Relaxed structures: HfTi2N2

Films of HfTi2N2 with (100) faces were cut to different thicknesses. Each has the bulk's composition, and bare surfaces. Indices refer to the conventional cell of the ordered crystal (Immm). The in-plane lattice was held at the bulk's, and all atoms relaxed.

The (100) surface of HfTi2N2 (Immm), 4.6 Å film, relaxed in r2SCAN:
15
Lattice="9.6088 0 0 0 4.1082 0 0 0 16.0967" pbc="T T F"
N 1.622 0 6.57
N 7.987 0 6.57
Ti 1.839 2.054 6.581
Hf 4.804 2.054 6.591
Ti 7.77 2.054 6.581
Hf 0 0 8.048
Ti 3.013 0 8.048
Ti 6.596 0 8.048
N 3.284 2.054 8.048
N 6.324 2.054 8.048
N 1.622 0 9.527
N 7.987 0 9.527
Ti 1.839 2.054 9.516
Hf 4.804 2.054 9.506
Ti 7.77 2.054 9.516

The (100) surface of HfTi2N2 (Immm), 4.6 Å film, relaxed in PBEsol:
15
Lattice="9.5314 0 0 0 4.0928 0 0 0 16.0967" pbc="T T F"
N 1.616 0 6.57
N 7.915 0 6.57
Ti 1.817 2.046 6.604
Hf 4.766 2.046 6.6
Ti 7.714 2.046 6.604
Hf 0 0 8.048
Ti 2.994 0 8.048
Ti 6.538 0 8.048
N 3.246 2.046 8.048
N 6.285 2.046 8.048
N 1.616 0 9.527
N 7.915 0 9.527
Ti 1.817 2.046 9.493
Hf 4.766 2.046 9.496
Ti 7.714 2.046 9.493

The (100) surface of HfTi2N2 (Immm), 6.2 Å film, relaxed in r2SCAN:
20
Lattice="9.6088 0 0 0 4.1082 0 0 0 17.6451" pbc="T T F"
Ti 1.877 2.054 6.523
Ti 7.732 2.054 6.523
N 1.66 0 6.553
N 7.948 0 6.553
Hf 4.804 2.054 6.64
Hf 0 0 7.912
Ti 2.994 0 8.055
Ti 6.615 0 8.055
N 3.252 2.054 8.063
N 6.357 2.054 8.063
N 1.552 0 9.582
N 8.056 0 9.582
Ti 1.811 2.054 9.59
Ti 7.798 2.054 9.59
Hf 4.804 2.054 9.733
Hf 0 0 11.005
Ti 2.928 0 11.122
Ti 6.681 0 11.122
N 3.144 2.054 11.093
N 6.465 2.054 11.093

The (100) surface of HfTi2N2 (Immm), 6.2 Å film, relaxed in PBEsol:
20
Lattice="9.5314 0 0 0 4.0928 0 0 0 17.6451" pbc="T T F"
N 1.651 0 6.56
N 7.88 0 6.56
Ti 1.848 2.046 6.565
Hf 4.766 2.046 6.647
Ti 7.683 2.046 6.565
Hf 0 0 7.942
Ti 2.979 0 8.061
Ti 6.552 0 8.061
N 3.219 2.046 8.071
N 6.313 2.046 8.071
N 1.547 0 9.574
N 7.984 0 9.574
Ti 1.786 2.046 9.584
Ti 7.745 2.046 9.584
Hf 4.766 2.046 9.703
Hf 0 0 10.998
Ti 2.917 0 11.08
Ti 6.614 0 11.08
N 3.115 2.046 11.085
N 6.417 2.046 11.085

The (100) surface of HfTi2N2 (Immm), 7.7 Å film, relaxed in r2SCAN:
25
Lattice="9.6088 0 0 0 4.1082 0 0 0 19.1935" pbc="T T F"
Ti 1.847 2.054 6.534
Ti 7.762 2.054 6.534
N 1.63 0 6.579
N 7.979 0 6.579
Hf 4.804 2.054 6.576
Hf 0 0 7.98
Ti 3.019 0 8.018
Ti 6.59 0 8.018
N 3.252 2.054 8.021
N 6.357 2.054 8.021
N 1.596 0 9.597
N 8.013 0 9.597
Ti 1.83 2.054 9.597
Hf 4.804 2.054 9.597
Ti 7.779 2.054 9.597
Hf 0 0 11.214
Ti 3.019 0 11.176
Ti 6.59 0 11.176
N 3.252 2.054 11.172
N 6.357 2.054 11.172
N 1.63 0 12.614
N 7.979 0 12.614
Hf 4.804 2.054 12.618
Ti 1.847 2.054 12.66
Ti 7.762 2.054 12.66

The (100) surface of HfTi2N2 (Immm), 7.7 Å film, relaxed in PBEsol:
25
Lattice="9.5314 0 0 0 4.0928 0 0 0 19.1935" pbc="T T F"
N 1.624 0 6.578
N 7.907 0 6.578
Ti 1.812 2.046 6.588
Hf 4.766 2.046 6.608
Ti 7.719 2.046 6.588
Hf 0 0 7.99
Ti 2.998 0 8.024
Ti 6.534 0 8.024
N 3.215 2.046 8.04
N 6.317 2.046 8.04
N 1.576 0 9.597
N 7.955 0 9.597
Ti 1.821 2.046 9.597
Hf 4.766 2.046 9.597
Ti 7.711 2.046 9.597
Hf 0 0 11.203
Ti 2.998 0 11.17
Ti 6.534 0 11.17
N 3.215 2.046 11.153
N 6.317 2.046 11.153
N 1.624 0 12.615
N 7.907 0 12.615
Ti 1.812 2.046 12.606
Hf 4.766 2.046 12.586
Ti 7.719 2.046 12.606

The (100) surface of HfTi2N2 (Immm), 9.3 Å film, relaxed in r2SCAN:
30
Lattice="9.6088 0 0 0 4.1082 0 0 0 20.7419" pbc="T T F"
Ti 1.861 2.054 6.534
Ti 7.748 2.054 6.534
N 1.653 0 6.558
N 7.956 0 6.558
Hf 4.804 2.054 6.603
Hf 0 0 7.926
Ti 3.021 0 8.023
Ti 6.588 0 8.023
N 3.261 2.054 8.047
N 6.348 2.054 8.047
N 1.593 0 9.572
N 8.016 0 9.572
Ti 1.833 2.054 9.561
Hf 4.804 2.054 9.645
Ti 7.775 2.054 9.561
Hf 0 0 11.097
Ti 2.971 0 11.18
Ti 6.638 0 11.18
N 3.211 2.054 11.169
N 6.398 2.054 11.169
N 1.544 0 12.695
N 8.065 0 12.695
Ti 1.784 2.054 12.719
Ti 7.825 2.054 12.719
Hf 4.804 2.054 12.815
Hf 0 0 14.139
Ti 2.944 0 14.208
Ti 6.665 0 14.208
N 3.151 2.054 14.184
N 6.457 2.054 14.184

The (100) surface of HfTi2N2 (Immm), 9.3 Å film, relaxed in PBEsol:
30
Lattice="9.5314 0 0 0 4.0928 0 0 0 20.7419" pbc="T T F"
N 1.646 0 6.573
N 7.885 0 6.573
Ti 1.829 2.046 6.59
Hf 4.766 2.046 6.623
Ti 7.702 2.046 6.59
Hf 0 0 7.959
Ti 3.004 0 8.036
Ti 6.527 0 8.036
N 3.227 2.046 8.064
N 6.304 2.046 8.064
N 1.586 0 9.577
N 7.946 0 9.577
Ti 1.822 2.046 9.568
Hf 4.766 2.046 9.637
Ti 7.709 2.046 9.568
Hf 0 0 11.105
Ti 2.944 0 11.173
Ti 6.588 0 11.173
N 3.18 2.046 11.164
N 6.351 2.046 11.164
N 1.539 0 12.678
N 7.993 0 12.678
Ti 1.762 2.046 12.706
Ti 7.77 2.046 12.706
Hf 4.766 2.046 12.783
Hf 0 0 14.119
Ti 2.936 0 14.152
Ti 6.595 0 14.152
N 3.12 2.046 14.169
N 6.412 2.046 14.169
